Relaxed structures: Sr2HfSnO6

In Sr2HfSnO6, every Sn atom was replaced by Ti, Zr or Pb. Each began in the structure of Sr2HfSnO6, and the atoms and the lattice relaxed within its symmetry.

Sr2HfSnO6 (C2/m), relaxed in MS2 (VASP):
{"group": "C2/m", "cell": {"a": 9.939, "b": 5.747, "c": 5.776, "beta": 125.5}, "sites": [["Hf", "2b", 0, 0.5, 0], ["O", "4i", 0.25, 0, 0.8189], ["O", "8j", 0.0372, 0.2501, 0.2872], ["Sn", "2c", 0, 0, 0.5], ["Sr", "4i", 0.2496, 0.5, 0.7429]]}

Sr2HfTiO6 (C2/m), relaxed in MS2 (VASP):
{"group": "C2/m", "cell": {"a": 9.774, "b": 5.649, "c": 5.675, "beta": 125.41}, "sites": [["Hf", "2b", 0, 0.5, 0], ["O", "4i", 0.2442, 0, 0.7966], ["O", "8j", 0.0275, 0.2447, 0.2834], ["Sr", "4i", 0.2496, 0.5, 0.7464], ["Ti", "2c", 0, 0, 0.5]]}

Sr2HfTiO6 (C2/m), relaxed in optB88-vdW (SIESTA):
{"group": "C2/m", "cell": {"a": 9.828, "b": 5.678, "c": 5.713, "beta": 125.41}, "sites": [["Hf", "2b", 0, 0.5, 0], ["O", "4i", 0.2436, 0, 0.7984], ["O", "8j", 0.0288, 0.2443, 0.2855], ["Sr", "4i", 0.2494, 0.5, 0.7459], ["Ti", "2c", 0, 0, 0.5]]}

Sr2HfZrO6 (C2/m), relaxed in MS2 (VASP):
{"group": "C2/m", "cell": {"a": 10.007, "b": 5.798, "c": 5.819, "beta": 125.49}, "sites": [["Hf", "2b", 0, 0.5, 0], ["O", "4i", 0.2484, 0.5, 0.3247], ["O", "8j", 0.0415, 0.2513, 0.7931], ["Sr", "4i", 0.2498, 0, 0.241], ["Zr", "2c", 0, 0, 0.5]]}

Sr2HfZrO6 (C2/m), relaxed in optB88-vdW (SIESTA):
{"group": "C2/m", "cell": {"a": 10.079, "b": 5.831, "c": 5.86, "beta": 125.54}, "sites": [["Hf", "2b", 0, 0.5, 0], ["O", "4i", 0.2489, 0.5, 0.3267], ["O", "8j", 0.0425, 0.2509, 0.7938], ["Sr", "4i", 0.2499, 0, 0.2409], ["Zr", "2c", 0, 0, 0.5]]}

Sr2HfPbO6 (C2/m), relaxed in r2SCAN (VASP):
{"group": "C2/m", "cell": {"a": 10.101, "b": 5.851, "c": 5.883, "beta": 125.44}, "sites": [["Hf", "2b", 0, 0.5, 0], ["O", "4i", 0.2435, 0.5, 0.33], ["O", "8j", 0.0483, 0.2551, 0.805], ["Pb", "2c", 0, 0, 0.5], ["Sr", "4i", 0.2497, 0, 0.2377]]}

Sr2HfPbO6 (C2/m), relaxed in PBEsol (VASP):
{"group": "C2/m", "cell": {"a": 10.068, "b": 5.835, "c": 5.865, "beta": 125.4}, "sites": [["Hf", "2b", 0, 0.5, 0], ["O", "4i", 0.243, 0.5, 0.3337], ["O", "8j", 0.0512, 0.2553, 0.8082], ["Pb", "2c", 0, 0, 0.5], ["Sr", "4i", 0.2496, 0, 0.2358]]}

Sr2HfPbO6 (C2/m), relaxed in MS2 (VASP):
{"group": "C2/m", "cell": {"a": 10.103, "b": 5.856, "c": 5.888, "beta": 125.42}, "sites": [["Hf", "2b", 0, 0.5, 0], ["O", "4i", 0.2428, 0.5, 0.3309], ["O", "8j", 0.0494, 0.2557, 0.8068], ["Pb", "2c", 0, 0, 0.5], ["Sr", "4i", 0.2496, 0, 0.2371]]}

Sr2HfPbO6 (C2/m), relaxed in optB88-vdW (SIESTA):
{"group": "C2/m", "cell": {"a": 10.216, "b": 5.908, "c": 5.959, "beta": 125.36}, "sites": [["Hf", "2b", 0, 0.5, 0], ["O", "4i", 0.2409, 0.5, 0.3352], ["O", "8j", 0.0539, 0.2565, 0.8129], ["Pb", "2c", 0, 0, 0.5], ["Sr", "4i", 0.2492, 0, 0.235]]}

Sr2HfTiO6 (C2/m), held on the lattice of Sr2HfSnO6, relaxed in r2SCAN (VASP):
{"group": "C2/m", "cell": {"a": 9.943, "b": 5.752, "c": 5.779, "beta": 125.49}, "sites": [["Hf", "2b", 0, 0.5, 0], ["O", "4i", 0.2441, 0, 0.7894], ["O", "8j", 0.0235, 0.2448, 0.2793], ["Sr", "4i", 0.2495, 0.5, 0.7471], ["Ti", "2c", 0, 0, 0.5]]}

Sr2HfTiO6 (C2/m), held on the lattice of Sr2HfSnO6, relaxed in PBEsol (VASP):
{"group": "C2/m", "cell": {"a": 9.916, "b": 5.738, "c": 5.766, "beta": 125.5}, "sites": [["Hf", "2b", 0, 0.5, 0], ["O", "4i", 0.2439, 0, 0.7944], ["O", "8j", 0.0265, 0.2447, 0.2826], ["Sr", "4i", 0.2494, 0.5, 0.7458], ["Ti", "2c", 0, 0, 0.5]]}

Sr2HfTiO6 (C2/m), held on the lattice of Sr2HfSnO6, relaxed in MS2 (VASP):
{"group": "C2/m", "cell": {"a": 9.939, "b": 5.747, "c": 5.776, "beta": 125.5}, "sites": [["Hf", "2b", 0, 0.5, 0], ["O", "4i", 0.2444, 0, 0.7891], ["O", "8j", 0.0233, 0.2449, 0.2788], ["Sr", "4i", 0.2496, 0.5, 0.7472], ["Ti", "2c", 0, 0, 0.5]]}

Sr2HfTiO6 (C2/m), held on the lattice of Sr2HfSnO6, relaxed in optB88-vdW (SIESTA):
{"group": "C2/m", "cell": {"a": 10.049, "b": 5.804, "c": 5.847, "beta": 125.55}, "sites": [["Hf", "2b", 0, 0.5, 0], ["O", "4i", 0.2438, 0, 0.7909], ["O", "8j", 0.0245, 0.2446, 0.2808], ["Sr", "4i", 0.2492, 0.5, 0.7466], ["Ti", "2c", 0, 0, 0.5]]}
